Ta2Sn3S10 (P-3m1)

This crystal was derived from Ta2Sn3Se10 (P-3m1; itself made from SnSe2 by substitution) by replacing Se by S.

The geometry is from r2SCAN+D3(BJ) (VASP, 450 eV cutoff) under symmetry constraints. Single-point runs followed with the hybrid HSE06+D3(BJ) (VASP). Values from rev-vdW-DF2 (VASP) follow a separate relaxation.

Computing times, on virtual CPUs of a shared Intel Xeon server
Method | k-points | One run
r2SCAN+D3(BJ) (VASP) | 10×10×1 | not given
r2SCAN+D3(BJ) (GPAW) | 10×10×1 | 3.2 min on 8 CPUs
rev-vdW-DF2 (VASP) | 10×10×1 | not given
r2SCAN+rVV10 (VASP) | 10×10×1 | not given
HSE06+D3(BJ) (VASP) | 10×10×1 | not given
One run is the wall time to compute the 15-atom cell from scratch, at fixed geometry with those k-points, plus any analysis of its bands, orbitals and charges, which differs between methods. HSE06+D3(BJ) (VASP) takes its exact exchange from every second k-point along each axis.

The formation energy's elemental references include the S8 molecule. HSE06+D3(BJ) tends to make a metal's bands too wide and its moments too large, so a GGA is often nearer to measurement. The density of states is a broadened average over interpolated bands, and can be 20% or more from the value at the Fermi level itself.

Property | Method and value
Formation energy (eV/atom) | r2SCAN+D3(BJ) gives −0.807, rev-vdW-DF2 gives −0.735
Volume per atom (Å³) | r2SCAN+D3(BJ) gives 21.46, rev-vdW-DF2 gives 21.40
Density of states within 0.4 eV of E_F (states/eV per atom) | r2SCAN+D3(BJ) gives 0.24, HSE06+D3(BJ) gives 0.19, rev-vdW-DF2 gives 0.26

It has no band gap in r2SCAN+D3(BJ), and the states at the Fermi level are mainly Ta d. It has none in HSE06+D3(BJ) either.

data_Ta2Sn3S10
_symmetry_space_group_name_H-M 'P-3m1'
_symmetry_Int_Tables_number 164
_cell_length_a 3.544
_cell_length_b 3.544
_cell_length_c 29.6
_cell_angle_alpha 90
_cell_angle_beta 90
_cell_angle_gamma 120
loop_
_atom_site_label
_atom_site_fract_x
_atom_site_fract_y
_atom_site_fract_z
S1 0.6667 0.3333 0.0519
S2 0.6667 0.3333 0.2527
S3 0.3333 0.6667 0.1534
S4 0.6667 0.3333 0.4492
S5 0.3333 0.6667 0.3499
Sn1 0 0 0.1026
Sn2 0 0 0.5
Ta1 0 0 0.3013